Relaxed structures: InGa4Al2As7

One point defect at a time was put into InGa4Al2As7: Al-on-As antisite (site 1 of 7); As vacancy (site 2 of 7); Al-on-As antisite (site 5 of 7). The perfect cell has 42 atoms. Its lattice was held, and the atoms relaxed.

A neutral Al-on-As antisite (site 1 of 7) in InGa4Al2As7 (R3m), 42-atom cell, relaxed in r2SCAN:
42
Lattice="-6.0786 3.5095 0 6.0786 3.5095 0 2.0262 -1.1698 -23.2163" pbc="T T T"
As 0 0.004 -22.128
As -2.023 3.508 -22.128
As 2.022 3.508 -22.128
Ga -2.043 3.519 -19.704
Ga 2.042 3.519 -19.703
Ga 6.078 3.491 -19.703
As -2.016 1.176 -18.911
As 2.015 1.176 -18.911
As -0.001 4.667 -18.911
Ga -2.023 1.172 -16.468
Ga 2.022 1.172 -16.468
Ga 0 4.675 -16.468
As -4.053 2.34 -15.685
As 0 2.34 -15.673
As 4.052 2.34 -15.685
Ga 0.002 2.339 -13.234
Ga 4.053 2.341 -13.242
Ga 2.025 5.848 -13.242
As -2.027 3.51 -12.453
As 2.028 3.51 -12.445
As 6.079 3.508 -12.445
Al -2.026 3.51 -10.009
Al 2.027 3.51 -9.996
Al 6.079 3.508 -9.996
As -2.025 1.175 -9.217
As 2.03 1.167 -9.217
As -0.004 4.676 -9.217
Al -2.025 1.182 -6.763
Al 2.038 1.163 -6.764
Al -0.01 4.672 -6.763
As 0.017 2.33 -5.977
As 4.053 2.357 -5.976
As 2.011 5.84 -5.976
Ga -4.053 2.34 -3.526
Ga -0.002 2.341 -3.526
Ga 4.052 2.34 -3.526
As 0 0 -2.661
As 2.026 3.51 -2.661
Al -2.026 3.51 -2.593
In 0 0 -0.006
In -2.027 3.51 -0.02
In 2.026 3.51 -0.006

A neutral Al-on-As antisite (site 1 of 7) in InGa4Al2As7 (R3m), 42-atom cell, relaxed in PBEsol:
42
Lattice="-6.0703 3.5047 0 6.0703 3.5047 0 2.0234 -1.1682 -23.1729" pbc="T T T"
As -0.001 0.004 -22.095
As -2.02 3.503 -22.095
As 2.02 3.503 -22.095
Ga -2.041 3.515 -19.671
Ga 2.04 3.515 -19.671
Ga 6.07 3.485 -19.671
As -2.012 1.175 -18.881
As 2.012 1.175 -18.881
As -0.001 4.66 -18.881
Ga -2.02 1.171 -16.44
Ga 2.019 1.171 -16.44
Ga 0 4.668 -16.44
As -4.047 2.336 -15.659
As 4.047 2.337 -15.659
As 0 2.336 -15.647
Ga 0.002 2.335 -13.208
Ga 4.047 2.338 -13.217
Ga 2.022 5.84 -13.217
As -2.024 3.505 -12.435
As 2.025 3.505 -12.424
As 6.071 3.503 -12.424
Al -2.024 3.505 -9.989
Al 2.025 3.505 -9.974
Al 6.071 3.503 -9.974
As -2.022 1.174 -9.197
As 2.028 1.165 -9.198
As -0.004 4.669 -9.197
Al -2.023 1.182 -6.743
Al 2.036 1.161 -6.743
Al -0.012 4.665 -6.743
As 0.018 2.326 -5.955
As 4.047 2.356 -5.955
As 2.007 5.831 -5.955
Ga -4.047 2.337 -3.504
Ga -0.002 2.338 -3.505
Ga 4.047 2.337 -3.504
As 0 0 -2.656
As 2.023 3.505 -2.656
Al -2.024 3.505 -2.595
In 0 0 -0.016
In -2.024 3.505 -0.023
In 2.023 3.505 -0.016

A neutral As vacancy (site 2 of 7) in InGa4Al2As7 (R3m), 42-atom cell, spin-polarized, relaxed in r2SCAN:
41
Lattice="-6.0786 3.5095 0 6.0786 3.5095 0 2.0262 -1.1698 -23.2163" pbc="T T T"
As -0.036 0.021 -22.252
As 1.955 3.507 -22.26
As -2.06 3.572 -22.26
Ga -0.017 0.01 -19.794
Ga -2.038 3.529 -19.8
Ga 2.004 3.51 -19.8
As -2.043 1.18 -18.988
As 2.013 1.173 -18.969
As -0.009 4.689 -18.969
Ga -2.019 1.166 -16.511
Ga 2.036 1.161 -16.496
Ga 0.013 4.675 -16.496
As -4.035 2.33 -15.665
As 0.01 2.331 -15.681
As 4.065 2.335 -15.681
Ga -4.011 2.316 -13.189
Ga 0.032 2.32 -13.211
Ga 4.086 2.322 -13.211
As 0.038 -0.022 -12.382
As -1.978 3.5 -12.365
As 2.058 3.472 -12.365
Al 0.076 -0.044 -9.911
Al -1.952 3.499 -9.884
Al 2.073 3.451 -9.884
As -1.976 1.141 -9.147
As 2.086 1.09 -9.024
As 0.099 4.668 -9.024
Al -2.002 1.156 -6.699
Al 2.081 0.999 -6.518
Al 0.176 4.718 -6.518
As 0.041 2.305 -5.889
As 4.103 2.322 -5.889
Ga -4.228 2.441 -3.958
Ga -0.092 2.382 -3.443
Ga 3.97 2.398 -3.443
As -2.191 3.521 -2.799
As 1.934 3.647 -2.799
As -0.054 0.031 -2.71
In -0.017 0.01 -0.063
In -2.113 3.514 -0.133
In 1.979 3.583 -0.133

A neutral As vacancy (site 2 of 7) in InGa4Al2As7 (R3m), 42-atom cell, spin-polarized, relaxed in PBEsol:
41
Lattice="-6.0703 3.5047 0 6.0703 3.5047 0 2.0234 -1.1682 -23.1729" pbc="T T T"
As 0.021 -0.012 -22.23
As -2.027 3.548 -22.232
As 1.984 3.486 -22.232
Ga 0.003 -0.002 -19.77
Ga -2.024 3.514 -19.771
Ga 2.015 3.5 -19.771
As -2.026 1.17 -18.961
As 2.022 1.167 -18.94
As 0 4.675 -18.94
Ga -2.025 1.169 -16.481
Ga 2.025 1.164 -16.466
Ga 0.004 4.674 -16.466
As 0 2.334 -15.651
As 4.048 2.338 -15.651
As -4.044 2.335 -15.632
Ga -4.04 2.332 -13.152
Ga 0.003 2.333 -13.181
Ga 4.051 2.336 -13.181
As -0.003 0.002 -12.342
As -2.007 3.511 -12.338
As 2.027 3.487 -12.338
Al 0.005 -0.003 -9.86
Al -2.002 3.51 -9.855
Al 2.03 3.484 -9.855
As 2.033 1.122 -9.013
As -2.042 1.179 -9.041
As 0.045 4.687 -9.013
Al -2.127 1.228 -6.559
Al 2.034 1.007 -6.52
Al 0.145 4.744 -6.52
As 0.009 2.329 -5.881
As 4.058 2.332 -5.881
Ga -4.082 2.357 -4.007
Ga -0.017 2.343 -3.439
Ga 4.033 2.347 -3.439
As 0.051 -0.029 -2.767
As -2.115 3.471 -2.789
As 2.007 3.601 -2.789
In -6.033 3.483 -0.118
In -2.077 3.482 -0.135
In 2.016 3.563 -0.135

A neutral Al-on-As antisite (site 5 of 7) in InGa4Al2As7 (R3m), 42-atom cell, spin-polarized, relaxed in r2SCAN:
42
Lattice="-6.0786 3.5095 0 6.0786 3.5095 0 2.0262 -1.1698 -23.2163" pbc="T T T"
As 0.005 -0.003 -22.214
As -2.031 3.506 -22.214
As 2.027 3.516 -22.214
Ga 0.015 -0.008 -19.775
Ga -2.039 3.501 -19.775
Ga 2.027 3.525 -19.775
As -2.012 1.162 -18.975
As 2.027 1.185 -18.974
As -0.012 4.671 -18.974
Ga -2.017 1.164 -16.517
Ga 2.026 1.183 -16.516
Ga -0.011 4.673 -16.516
Al -4.052 2.339 -15.659
As 0 2.339 -15.705
As 4.053 2.34 -15.705
Ga -4.054 2.341 -13.183
Ga -0.001 2.34 -13.236
Ga 4.051 2.34 -13.236
As -0.014 0.008 -12.408
As -2.015 3.518 -12.408
As 2.025 3.495 -12.408
Al -0.009 0.005 -9.958
Al -2.018 3.515 -9.958
Al 2.026 3.5 -9.958
As -2.033 1.174 -9.163
As 2.026 1.162 -9.163
As 0.006 4.684 -9.163
Al -2.028 1.171 -6.708
Al 2.026 1.167 -6.708
Al 0.002 4.681 -6.708
As -4.052 2.339 -5.914
As 0 2.341 -5.921
As 4.052 2.339 -5.921
Ga -4.05 2.338 -3.461
Ga 0.001 2.342 -3.466
Ga 4.051 2.338 -3.466
As 0 0 -2.673
As -2.025 3.509 -2.661
As 2.027 3.508 -2.661
In 0 0 -0.049
In -2.025 3.51 -0.03
In 2.027 3.509 -0.03

A neutral Al-on-As antisite (site 5 of 7) in InGa4Al2As7 (R3m), 42-atom cell, spin-polarized, relaxed in PBEsol:
42
Lattice="-6.0703 3.5047 0 6.0703 3.5047 0 2.0234 -1.1682 -23.1729" pbc="T T T"
As 0.005 -0.003 -22.173
As -2.03 3.5 -22.173
As 2.024 3.512 -22.173
Ga 0.015 -0.009 -19.735
Ga -2.038 3.496 -19.735
Ga 2.023 3.522 -19.735
As -2.009 1.16 -18.937
As 2.024 1.185 -18.937
As -0.014 4.665 -18.937
Ga -2.015 1.164 -16.482
Ga 2.023 1.179 -16.482
Ga -0.009 4.668 -16.482
As 0 2.337 -15.68
As 4.047 2.336 -15.68
Al -4.047 2.337 -15.63
Ga -4.047 2.337 -13.16
Ga 0 2.337 -13.216
Ga 4.046 2.336 -13.216
As -0.013 0.007 -12.392
As -2.012 3.512 -12.392
As 2.023 3.491 -12.392
Al -0.009 0.005 -9.943
Al -2.014 3.51 -9.943
Al 2.023 3.494 -9.943
As -2.031 1.173 -9.149
As 2.023 1.159 -9.149
As 0.008 4.678 -9.149
Al -2.025 1.169 -6.695
Al 2.023 1.165 -6.695
Al 0.002 4.675 -6.695
As -4.046 2.336 -5.898
As 0 2.337 -5.906
As 4.046 2.336 -5.906
Ga 0.001 2.339 -3.454
Ga 4.045 2.335 -3.454
Ga -4.044 2.335 -3.448
As 0 0 -2.667
As -2.022 3.505 -2.652
As 2.024 3.503 -2.652
In -0.001 0.001 -0.052
In -2.022 3.505 -0.03
In 2.023 3.504 -0.03
